CaYSe2 (R-3m)

The starting structure is a calculated one from the Alexandria database (agm003191822).

How was it computed?
Structure relaxed by r2SCAN in our DFT code. Also run on that structure: the hybrid HSE06 (our DFT code) and the hybrid HISS+SOC (our DFT code). Relaxed separately: PBEsol (our DFT code).

Computing times, on virtual CPUs of a shared AMD EPYC server
Method | k-points | One run
r2SCAN (our DFT code) | 10×10×10 | 46 s on 1 CPU
r2SCAN (GPAW) | 10×10×10 | not given
PBEsol (our DFT code) | 10×10×10 | 26 s on 1 CPU
mBEEF (VASP) | 10×10×10 | not given
r2SCAN+SOC (our DFT code) | 10×10×10 | 49 s on 2 CPUs
HISS+SOC (our DFT code) | 10×10×10 | 2.8 min on 16 CPUs
HSE06 (our DFT code) | 10×10×10 | 65 s on 8 CPUs
One run is the wall time to compute the 4-atom cell from scratch, at fixed geometry with those k-points, plus any analysis of its bands, orbitals and charges, which differs between methods.

The Fermi velocity is from interpolated bands, which at times puts it 10 to 20% too low. HSE06 tends to make a metal's bands too wide and its moments too large, so a GGA is often nearer to measurement. HISS+SOC tends to make a metal's bands too wide and its moments too large, so a GGA is often nearer to measurement. HISS is a doubly range-separated hybrid on PBE, with exact exchange only at middle range. The density of states is a broadened average over interpolated bands, and can be 20% or more from the value at the Fermi level itself.

Where are the atoms?
The crystal is trigonal (R-3m). Its primitive cell in fractional coordinates:
a, b, c = 4.098, 4.098, 7.202 Å; α, β, γ = 90°, 106.53°, 120°
Ca 0 0 0
Se 0.4975 0.2488 0.7463
Se 0.5025 0.7512 0.2537
Y 0 0.5 0.5

What does the calculation predict?
Property | Method and value
Formation energy (eV/atom) | r2SCAN gives −2.161, PBEsol gives −1.947
Volume per atom (Å³) | r2SCAN gives 24.74, PBEsol gives 23.85
Bulk modulus (GPa) | PBEsol gives 68
Density of states at E_F (states/eV per atom) | r2SCAN gives 0.37, HSE06 gives 0.32, PBEsol gives 0.36, HISS+SOC gives 0.32
Shear modulus (GPa) | PBEsol gives 42
Debye temperature from elasticity (K) | PBEsol gives 331
Highest phonon at Γ (cm⁻¹) | PBEsol gives 217
Mean Fermi velocity (10⁵ m/s) | r2SCAN gives 6.3, HSE06 gives 7.1, PBEsol gives 6.4, HISS+SOC gives 7.2

It has no band gap in r2SCAN, and the states at the Fermi level are mainly Y d. It has none in HISS+SOC or HSE06 either.

What is known of its stability?
At 0 K, PBEsol finds no imaginary vibration at the zone centre.